Relaxed structures: Ni3GeSi2

Biaxial strain was applied to Ni3GeSi2 in the (001) plane. Positive strain is tensile. Indices refer to the conventional cell of the ordered crystal (P21/m). On the tetragonal axes of the simpler crystal in which Si and Ge aren't told apart, (001) is of the type {101}. The atoms and the rest of the lattice relaxed, so that the only stress is the imposed one.

Ni3GeSi2 (P21/m), -1% biaxial strain in the (001) plane, relaxed in PBEsol (VASP):
{"group": "P2_1/m", "cell": {"a": 5.648, "b": 3.116, "c": 8.004, "beta": 91.99}, "sites": [["Ge", "2e", 0.1406, 0.75, 0.3031], ["Ni", "2e", 0.1576, 0.75, 0.8111], ["Ni", "2e", 0.1975, 0.25, 0.5376], ["Ni", "2e", 0.478, 0.75, 0.1332], ["Si", "2e", 0.1883, 0.25, 0.0294], ["Si", "2e", 0.4769, 0.75, 0.6364]]}

Ni3GeSi2 (P21/m), +1% biaxial strain in the (001) plane, relaxed in PBEsol (VASP):
{"group": "P2_1/m", "cell": {"a": 5.762, "b": 3.179, "c": 7.837, "beta": 92.72}, "sites": [["Ge", "2e", 0.1388, 0.75, 0.3055], ["Ni", "2e", 0.1586, 0.75, 0.8122], ["Ni", "2e", 0.2036, 0.25, 0.5412], ["Ni", "2e", 0.4745, 0.75, 0.1325], ["Si", "2e", 0.1884, 0.25, 0.0298], ["Si", "2e", 0.4792, 0.75, 0.6383]]}

Ni3GeSi2 (P21/m), +2% biaxial strain in the (001) plane, relaxed in PBEsol (VASP):
{"group": "P2_1/m", "cell": {"a": 5.819, "b": 3.21, "c": 7.746, "beta": 93.23}, "sites": [["Ge", "2e", 0.137, 0.75, 0.3074], ["Ni", "2e", 0.1601, 0.75, 0.8135], ["Ni", "2e", 0.2084, 0.25, 0.5441], ["Ni", "2e", 0.4711, 0.75, 0.1315], ["Si", "2e", 0.1882, 0.25, 0.0305], ["Si", "2e", 0.4816, 0.75, 0.6398]]}

Ni3GeSi2 (P21/m), +2% biaxial strain in the (001) plane, other dimensions held, relaxed in PBEsol (VASP):
{"group": "P2_1/m", "cell": {"a": 5.819, "b": 3.21, "c": 7.921, "beta": 92.37}, "sites": [["Ge", "2e", 0.1378, 0.75, 0.3062], ["Ni", "2e", 0.1586, 0.75, 0.8133], ["Ni", "2e", 0.206, 0.25, 0.5418], ["Ni", "2e", 0.4731, 0.75, 0.1326], ["Si", "2e", 0.189, 0.25, 0.0295], ["Si", "2e", 0.479, 0.75, 0.6389]]}
